Relaxed structures from a DFT study of Cl on As's site in GaAs (F-43m)

They can include metastable forms, forms that only their symmetry keeps from distorting, and reference structures, such as a clean host or a free molecule. Many lattices were held, and may come from another functional.

A supercell with the defect (31 As, 1 Cl and 32 Ga atoms, charge +2), relaxed in r2SCAN:
64
Lattice="0 11.3437 0 -11.3437 0 0 0 0 11.3437" pbc="T T T"
Ga -5.647 0 0.001
Ga -2.862 2.833 0.001
Ga 0 5.696 0.001
Ga -8.51 8.481 0.001
Cl -9.925 1.416 1.417
As -4.255 1.417 1.418
As -7.077 4.266 1.448
As -1.432 4.266 1.387
As -9.927 7.088 1.418
As -4.255 7.089 1.418
As -7.077 9.911 1.387
As -1.432 9.911 1.448
Ga -2.862 0 2.834
Ga -5.648 2.834 2.834
Ga -8.51 5.696 2.834
Ga -2.846 5.68 2.847
Ga -5.664 8.497 2.847
Ga 0 8.481 2.835
Ga -0.156 2.99 2.991
Ga -8.355 11.188 2.989
As -7.077 1.447 4.267
As -1.432 1.386 4.267
As -9.896 4.266 4.267
As -4.256 4.256 4.257
As -7.087 7.087 4.257
As -1.422 7.089 4.257
As -9.957 9.911 4.267
As -4.254 9.921 4.257
Ga 0 0 5.697
Ga -8.51 2.833 5.697
Ga -2.846 2.847 5.681
Ga -5.669 5.674 5.675
Ga -0.013 5.68 5.681
Ga -8.497 8.498 5.68
Ga -2.841 8.502 5.676
Ga -5.664 11.33 5.68
As -9.927 1.417 7.089
As -4.255 1.416 7.089
As -7.087 4.256 7.089
As -1.422 4.256 7.09
As -9.927 7.089 7.09
As -4.255 7.088 7.089
As -7.087 9.921 7.09
As -1.422 9.921 7.089
Ga -8.51 0 8.482
Ga -5.664 2.847 8.498
Ga 0 2.834 8.482
Ga -8.497 5.679 8.499
Ga -2.841 5.675 8.503
Ga -5.669 8.502 8.503
Ga -0.013 8.498 8.499
Ga -2.846 11.33 8.499
As -7.077 1.386 9.912
As -1.432 1.447 9.912
As -9.957 4.266 9.912
As -4.254 4.256 9.922
As -7.087 7.089 9.922
As -1.422 7.088 9.922
As -9.896 9.911 9.912
As -4.256 9.921 9.922
Ga -8.354 2.988 11.189
Ga -0.155 11.189 11.189
Ga -5.664 5.679 11.331
Ga -2.845 8.498 11.332

A supercell with the defect (107 As, 1 Cl and 108 Ga atoms, charge +2), relaxed in r2SCAN:
216
Lattice="0 17.0155 0 -17.0155 0 0 0 0 17.0155" pbc="T T T"
Ga -11.305 0.005 0.004
Ga -2.874 2.831 0.004
Ga -17.011 5.71 0.004
Ga -5.675 5.676 -0.001
Ga -2.84 8.512 -0.001
Ga -11.339 11.34 -0.001
Ga -14.184 14.141 0.004
Ga -8.504 14.176 -0.001
Cl -15.598 1.418 1.418
As -9.903 1.418 1.418
As -4.277 1.418 1.418
As -12.746 4.27 1.449
As -7.09 4.258 1.418
As -1.434 4.27 1.387
As -15.598 7.112 1.418
As -9.923 7.093 1.422
As -4.257 7.093 1.415
As -12.757 9.926 1.418
As -7.09 9.926 1.418
As -1.423 9.926 1.418
As -15.598 12.739 1.418
As -9.923 12.758 1.415
As -4.257 12.758 1.422
As -12.746 15.582 1.387
As -7.09 15.593 1.418
As -1.434 15.582 1.449
Ga -2.874 0.005 2.831
Ga -11.305 2.831 2.831
Ga -5.684 2.843 2.843
Ga -14.184 5.71 2.831
Ga -8.504 5.676 2.836
Ga -11.339 8.512 2.836
Ga -5.674 8.51 2.839
Ga -0.007 8.52 2.843
Ga -14.172 11.331 2.843
Ga -8.505 11.341 2.839
Ga -2.84 11.34 2.836
Ga -17.011 14.141 2.831
Ga -5.675 14.176 2.836
Ga -8.495 17.009 2.843
Ga -2.853 5.689 2.85
Ga -11.326 14.162 2.85
Ga -0.161 2.997 2.997
Ga -14.018 16.854 2.997
As -12.746 1.449 4.27
As -7.09 1.418 4.259
As -1.434 1.387 4.27
As -15.567 4.27 4.27
As -9.921 4.258 4.258
As -4.26 4.256 4.256
As -12.757 7.094 4.258
As -7.09 7.091 4.256
As -1.42 7.095 4.256
As -15.598 9.926 4.259
As -9.924 9.925 4.256
As -4.256 9.926 4.256
As -12.76 12.756 4.256
As -7.089 12.76 4.256
As -1.423 12.757 4.258
As -15.629 15.582 4.27
As -9.92 15.596 4.256
As -4.259 15.593 4.258
Ga -17.011 0.005 5.71
Ga -5.675 -0.001 5.676
Ga -14.184 2.831 5.71
Ga -8.504 2.837 5.676
Ga -2.853 2.851 5.689
Ga -11.341 5.675 5.674
Ga -5.676 5.678 5.678
Ga -0.014 5.689 5.689
Ga -14.179 8.512 5.676
Ga -8.506 8.509 5.675
Ga -2.842 8.512 5.678
Ga -11.337 11.339 5.678
Ga -5.673 11.343 5.675
Ga 0 11.34 5.676
Ga -14.165 14.162 5.689
Ga -8.503 14.174 5.678
Ga -2.839 14.177 5.674
Ga -11.326 17.001 5.689
As -15.598 1.418 7.113
As -9.923 1.421 7.093
As -4.257 1.414 7.093
As -12.757 4.258 7.095
As -7.09 4.255 7.092
As -1.42 4.256 7.096
As -15.594 7.093 7.093
As -9.925 7.09 7.091
As -4.256 7.092 7.092
As -12.76 9.925 7.092
As -7.09 9.926 7.091
As -1.42 9.926 7.092
As -15.601 12.758 7.093
As -9.924 12.759 7.092
As -4.255 12.761 7.091
As -12.76 15.595 7.096
As -7.089 15.596 7.092
As -1.423 15.593 7.095
Ga -2.84 -0.001 8.511
Ga -11.339 2.837 8.511
Ga -5.674 2.84 8.51
Ga -0.007 2.843 8.52
Ga -14.179 5.676 8.511
Ga -8.506 5.675 8.509
Ga -2.842 5.678 8.512
Ga -11.341 8.509 8.509
Ga -5.674 8.51 8.51
Ga -0.003 8.51 8.51
Ga -14.176 11.341 8.51
Ga -8.506 11.342 8.51
Ga -2.839 11.343 8.509
Ga -11.337 14.174 8.512
Ga -5.673 14.177 8.509
Ga 0 14.176 8.511
Ga -14.172 17.009 8.52
Ga -8.505 17.012 8.51
As -12.757 1.418 9.926
As -7.09 1.418 9.926
As -1.423 1.418 9.926
As -15.598 4.258 9.926
As -9.924 4.255 9.925
As -4.256 4.255 9.926
As -12.76 7.091 9.925
As -7.09 7.091 9.926
As -1.42 7.091 9.926
As -15.598 9.926 9.926
As -9.925 9.926 9.926
As -4.255 9.926 9.926
As -12.76 12.76 9.926
As -7.09 12.76 9.926
As -1.42 12.76 9.925
As -15.598 15.593 9.926
As -9.924 15.596 9.926
As -4.256 15.596 9.925
Ga -11.339 -0.001 11.34
Ga -14.172 2.843 11.331
Ga -8.505 2.84 11.341
Ga -2.84 2.837 11.34
Ga -11.337 5.678 11.339
Ga -5.673 5.675 11.342
Ga 0 5.676 11.34
Ga -14.176 8.51 11.341
Ga -8.506 8.51 11.341
Ga -2.839 8.509 11.342
Ga -11.341 11.343 11.342
Ga -5.674 11.342 11.341
Ga -0.003 11.341 11.341
Ga -14.179 14.176 11.34
Ga -8.506 14.177 11.342
Ga -2.842 14.174 11.339
Ga -5.674 17.012 11.341
Ga -0.007 17.009 11.331
As -15.598 1.418 12.739
As -9.923 1.414 12.759
As -4.257 1.421 12.759
As -12.76 4.256 12.756
As -7.089 4.255 12.76
As -1.423 4.258 12.757
As -15.601 7.093 12.759
As -9.924 7.092 12.76
As -4.255 7.09 12.761
As -12.76 9.926 12.76
As -7.09 9.926 12.761
As -1.42 9.925 12.76
As -15.594 12.758 12.759
As -9.925 12.761 12.761
As -4.256 12.759 12.76
As -12.757 15.593 12.757
As -7.09 15.596 12.76
As -1.42 15.596 12.756
Ga -14.184 0.005 14.141
Ga -17.011 2.831 14.141
Ga -8.504 -0.001 14.175
Ga -5.675 2.837 14.175
Ga -11.326 2.851 14.162
Ga -14.165 5.689 14.162
Ga -8.503 5.678 14.173
Ga -2.839 5.675 14.177
Ga -11.337 8.512 14.173
Ga -5.673 8.509 14.177
Ga 0 8.512 14.175
Ga -14.179 11.34 14.175
Ga -8.506 11.343 14.177
Ga -2.842 11.339 14.173
Ga -11.341 14.177 14.177
Ga -5.676 14.174 14.173
Ga -0.014 14.162 14.162
Ga -2.853 17.001 14.162
As -12.746 1.387 15.582
As -7.09 1.418 15.593
As -1.434 1.449 15.582
As -15.629 4.27 15.582
As -9.92 4.256 15.596
As -4.259 4.258 15.593
As -12.76 7.095 15.596
As -7.089 7.091 15.596
As -1.423 7.094 15.593
As -15.598 9.926 15.593
As -9.924 9.926 15.596
As -4.256 9.925 15.596
As -12.757 12.757 15.593
As -7.09 12.76 15.596
As -1.42 12.756 15.596
As -15.567 15.582 15.582
As -9.921 15.593 15.593
As -4.26 15.595 15.596
Ga -14.018 2.997 16.854
Ga -0.161 16.854 16.854
Ga -8.495 2.843 17.008
Ga -11.326 5.689 17.001
Ga -14.172 8.52 17.008
Ga -8.505 8.51 17.012
Ga -5.674 11.341 17.012
Ga -0.007 11.331 17.008
Ga -2.853 14.162 17.001
Ga -5.684 17.009 17.008

A supercell with the defect (31 As, 1 Cl and 32 Ga atoms, charge +2), relaxed in HSE06 with r2SCAN's correction to the forces for the k-mesh:
64
Lattice="0 11.3332 0 -11.3332 0 0 0 0 11.3332" pbc="T T T"
Ga -5.641 0.001 0.001
Ga -2.859 2.832 0.001
Ga 0.001 5.692 0.001
Ga -8.501 8.474 0.001
Cl -9.918 1.413 1.419
As -4.25 1.417 1.416
As -7.068 4.265 1.447
As -1.431 4.265 1.385
As -9.916 7.084 1.416
As -4.25 7.084 1.416
As -7.068 9.902 1.385
As -1.431 9.902 1.447
Ga -2.859 0.001 2.832
Ga -5.641 2.832 2.833
Ga -8.501 5.692 2.832
Ga -2.843 5.676 2.845
Ga -5.657 8.49 2.845
Ga 0.001 8.474 2.833
Ga -0.158 2.99 2.992
Ga -8.344 11.177 2.99
As -7.068 1.448 4.264
As -1.431 1.386 4.265
As -9.885 4.265 4.265
As -4.25 4.254 4.253
As -7.079 7.083 4.253
As -1.42 7.084 4.253
As -9.947 9.902 4.265
As -4.249 9.913 4.253
Ga 0.001 0.001 5.693
Ga -8.501 2.832 5.693
Ga -2.843 2.845 5.676
Ga -5.663 5.67 5.671
Ga -0.012 5.676 5.677
Ga -8.489 8.49 5.676
Ga -2.838 8.496 5.671
Ga -5.657 11.321 5.676
As -9.916 1.417 7.083
As -4.25 1.417 7.083
As -7.079 4.254 7.083
As -1.42 4.254 7.083
As -9.916 7.084 7.083
As -4.25 7.084 7.083
As -7.079 9.913 7.083
As -1.42 9.913 7.082
Ga -8.501 0 8.474
Ga -5.657 2.845 8.491
Ga 0.001 2.832 8.474
Ga -8.489 5.676 8.491
Ga -2.838 5.67 8.496
Ga -5.663 8.496 8.496
Ga -0.012 8.49 8.491
Ga -2.843 11.321 8.491
As -7.068 1.386 9.901
As -1.431 1.448 9.902
As -9.947 4.265 9.902
As -4.249 4.254 9.913
As -7.079 7.084 9.913
As -1.42 7.083 9.913
As -9.885 9.902 9.901
As -4.25 9.913 9.913
Ga -8.342 2.991 11.175
Ga -0.156 11.177 11.178
Ga -5.657 5.676 11.322
Ga -2.843 8.49 11.322

A supercell with the defect (31 As, 1 Cl and 32 Ga atoms, charge +2), relaxed in PBEsol with r2SCAN's correction to the forces for the k-mesh:
64
Lattice="0 11.3667 0 -11.3667 0 0 0 0 11.3667" pbc="T T T"
Ga -5.657 0 0
Ga -2.869 2.841 0
Ga 0 5.71 0
Ga -8.526 8.497 0
Cl -9.945 1.421 1.42
As -4.262 1.421 1.42
As -1.434 4.277 1.387
As -9.945 7.105 1.42
As -4.262 7.105 1.42
As -7.09 9.932 1.387
As -7.09 4.277 1.454
As -1.434 9.932 1.454
Ga -2.869 0 2.842
Ga -5.657 2.841 2.842
Ga -8.526 5.71 2.842
Ga 0 8.497 2.842
Ga -2.849 5.69 2.854
Ga -5.677 8.518 2.854
Ga -0.144 2.985 2.986
Ga -8.381 11.222 2.986
As -1.434 1.387 4.276
As -7.09 1.455 4.276
As -9.912 4.277 4.276
As -4.262 4.267 4.267
As -7.099 7.105 4.267
As -1.425 7.104 4.267
As -9.979 9.932 4.276
As -4.262 9.942 4.267
Ga 0 0 5.711
Ga -8.526 2.841 5.711
Ga -2.849 2.853 5.691
Ga -5.679 5.687 5.688
Ga -0.012 5.69 5.691
Ga -8.514 8.518 5.691
Ga -2.846 8.52 5.688
Ga -5.677 11.354 5.691
As -9.945 1.421 7.104
As -4.262 1.421 7.104
As -7.099 4.267 7.104
As -1.425 4.267 7.104
As -9.945 7.105 7.104
As -4.262 7.105 7.104
As -7.099 9.942 7.104
As -1.425 9.942 7.104
Ga -8.526 0 8.498
Ga 0 2.841 8.498
Ga -5.677 2.853 8.518
Ga -8.514 5.69 8.518
Ga -2.846 5.687 8.521
Ga -5.679 8.52 8.521
Ga -0.012 8.518 8.518
Ga -2.849 11.354 8.518
As -7.09 1.387 9.932
As -1.434 1.455 9.932
As -9.979 4.277 9.932
As -4.262 4.267 9.941
As -7.099 7.104 9.941
As -1.425 7.105 9.941
As -9.912 9.932 9.932
As -4.262 9.942 9.941
Ga -8.381 2.985 11.223
Ga -0.144 11.222 11.223
Ga -5.677 5.69 11.355
Ga -2.849 8.518 11.355
